Co3Ag3Al2 (Fmmm)

Co3Ag3Al2 was modelled from Co3Au3Al2 (Fmm2; itself made from Pt3Al by substitution) by replacing Au by Ag.

The DFT code relaxed the cell in PBEsol, with the DFT code's soft PAW datasets, plane waves to 420 eV, Gaussian smearing of 0.1 eV. That geometry also served for r2SCAN. A copy was also relaxed with the machine-learned potential MACE-MPA-0.

Computing times, on virtual CPUs of a shared Intel Xeon (Granite Rapids) server
Method | k-points | One run
PBEsol | 8×8×8 | 3.4 min on 2 CPUs
r2SCAN | 8×8×8 | 2.2 min on 4 CPUs
MACE-MPA-0 | n/a | under 1 s on 1 CPU
One run is the wall time to compute the 8-atom cell from scratch, at fixed geometry with those k-points, plus any analysis of its bands, orbitals and charges, which differs between methods.

The density of states is a broadened average over interpolated bands, and can be 20% or more from the value at the Fermi level itself. The spins were started parallel, and another order may lie lower.

The crystal is orthorhombic, Fmmm (No. 69), with a = 7.496 Å, b = 7.497 Å, c = 7.648 Å. Its sites are Al 8d (1/4, 0, 1/4); Co 8c (0, 1/4, 1/4), 4b (0, 0, 1/2); Ag 4a (0, 0, 0), 8e (1/4, 1/4, 0).

At 0 K, MACE-MPA-0 finds it unstable, with imaginary vibration at the zone centre (down to 77i cm⁻¹). In PBEsol it is unstable against its elements.

Property | Method and value
Formation energy (eV/atom) | PBEsol gives 0.074, MACE-MPA-0 gives 0.101
Spin moment per atom (μB) | PBEsol gives 0.32, r2SCAN gives 0.55
Volume per atom (Å³) | PBEsol gives 13.43, MACE-MPA-0 gives 14.29
Bulk modulus (GPa) | MACE-MPA-0 gives 126
Density of states at E_F (states/eV per atom) | PBEsol gives 0.97, r2SCAN gives 0.42

It has no band gap in PBEsol, and the states at the Fermi level are mainly Co d.